W2TeReO12 (Pmmm)

This crystal was derived from W3MoO12 (Pmm2; itself made from WO3 by substitution) by replacing Mo by Re, then replacing 33.3% of the W by Te in an ordered pattern.

How was it computed?
VASP relaxed the cell in PBEsol, with PBE PAW potentials (O, Te, W_sv, Re), a 520 eV cutoff, Gaussian smearing of 0.1 eV. A copy was also relaxed with the machine-learned potential PET-OMat-S.

Computing times, on virtual CPUs of a shared Intel Xeon (Granite Rapids) server
Method | k-points | One run
PBEsol (VASP) | 6×3×9 | not given
r2SCAN (our DFT code) | 6×3×9 | 77 s on 1 CPU
PET-OMat-S | n/a | under 1 s on 1 CPU
One run is the wall time to compute the 16-atom cell from scratch, at fixed geometry with those k-points, plus any analysis of its bands, orbitals and charges, which differs between methods.

A machine-learned potential finds that this structure, once disturbed, distorts and gains at least 13 meV per atom. The density of states is a broadened average over interpolated bands, and can be 20% or more from the value at the Fermi level itself.

Where are the atoms?
The crystal is orthorhombic, Pmmm (No. 47), with a = 3.790 Å, b = 5.360 Å, c = 10.721 Å. Its sites are O 1b (1/2, 0, 0), 2t (1/2, 1/2, 0.2526), 4u (0, 0.249, 0.1256), 1d (1/2, 0, 1/2), 4u (0, 0.250, 0.3764); Re 1c (0, 0, 1/2); Te 1a (0, 0, 0); W 2r (0, 1/2, 0.2501).

What does the calculation predict?
Method | Formation energy (eV/atom) | Volume per atom (Å³) | Density of states within 0.4 eV of E_F (states/eV per atom)
PBEsol | −1.705 | 13.61 | 0.15
PET-OMat-S | n/a | 14.11 | n/a

It has no band gap in PBEsol, and the states at the Fermi level are mainly Re d, O p and W d.

What is known of its stability?
At 0 K, PET-OMat-S finds it unstable, with imaginary vibration at the zone centre (down to 48i cm⁻¹).